Crystal record: KCoInF6 (Imma)

The starting structure is that of CsCuTlF6 (Imma), with Cu replaced by Co, Tl replaced by In, and Cs replaced by K.

Method
VASP relaxed the atoms and the lattice in PBE+U, with PBE PAW potentials (F, K_sv, Co, In_d), a 520 eV cutoff, Gaussian smearing of 0.05 eV, U = 3.32 eV on Co d and 4×4×4 k-points along the computed cell's own vectors. r2SCAN was run once at that geometry, with no U, from the same starting spins. The spins are collinear and spin–orbit coupling is left out, so no moment has an orbital part. An atom's moment is the part within a sphere round it, so the atoms' moments needn't add up to the cell's. In a test, such moments on V to Ni lay typically 0.2 to 0.4 μB from measured ordered moments. In a test, a search of spin orders like the one below ended with antiparallel spins for three in four known antiferromagnets, and with parallel ones for seven in eight ferromagnets.

Computing times, on virtual CPUs of a shared Intel Xeon server
Method | k-points | Work | Runs | Total CPU time
PBE+U (VASP) | 4×4×4 | 1 cell of 18 atoms, relaxed | 4 | 3.4 h
r2SCAN (VASP) | 4×4×4 | 1 cell of 18 atoms, fixed geometry | 1 | 2.4 h
A total includes any relaxation, mostly from another method's geometry, and further runs for band edges, spin states, other properties or references, whose cells and meshes can differ.

A machine-learned potential finds that the relaxed structure, once disturbed, distorts and gains about 16 meV per atom or more. The PBE+U formation energy is against the pure elements, each relaxed by the same method but with no U on Co. It includes the fitted corrections of Wang et al. (2021) that the Materials Project uses: −0.462 eV for each F and −1.638 eV for each Co. In a test on known compounds, such values lay typically 0.05 eV per atom from measured enthalpies, and over 0.18 in one case of ten. It doesn't show whether the crystal is stable against other compounds.

Structure
The crystal is orthorhombic (Imma). Its 18-atom cell in fractional coordinates:
a, b, c = 7.725, 7.725, 7.725 Å; α, β, γ = 122.29°, 118.87°, 89.02°
F 0.3275 0.0775 0.25
F 0.9422 0.6922 0.25
F 0.3186 0.6725 0.2237
F 0.9488 0.0949 0.2763
F 0.3186 0.0949 0.6461
F 0.9488 0.6725 0.8539
F 0.6725 0.9225 0.75
F 0.0578 0.3078 0.75
F 0.6814 0.3275 0.7763
F 0.0512 0.9051 0.7237
F 0.6814 0.9051 0.3539
F 0.0512 0.3275 0.1461
K 0.2974 0.5474 0.75
K 0.7026 0.4526 0.25
Co 0 0 0.5
Co 0 0.5 0
In 0 0 0
In 0.5 0 0.5

Spin moments in μB, in the same order of atoms:
PBE+U: 0.00 0.06 0.02 0.02 0.02 0.02 0.00 0.06 0.02 0.02 0.02 0.02 0.00 0.00 2.80 2.80 0.01 0.01
r2SCAN: 0.00 0.08 0.03 0.03 0.03 0.03 0.00 0.08 0.03 0.03 0.03 0.03 0.00 0.00 2.77 2.77 0.01 0.01

Results
Net spin moment of the 18-atom cell: PBE+U gives 6.00 μB, r2SCAN gives 6.00 μB
Formation energy: PBE+U gives −2.736 eV/atom
Volume: PBE+U gives 17.93 Å³ per atom

In PBE+U the state given has parallel spins, and a gap at the computed k-points. Its spins started with sizes of 4 μB on Co. The crystal was first relaxed from a start with parallel spins, and one other pattern of signs was then tried at that geometry. The first state is the one given. The other had antiparallel spins that cancel, and lay 24 meV per atom of Co above it. An order that wasn't tried may lie lower. The relaxation kept the symmetry of the atoms and their starting spins. Any distortions of under 0.02 Å were then averaged out.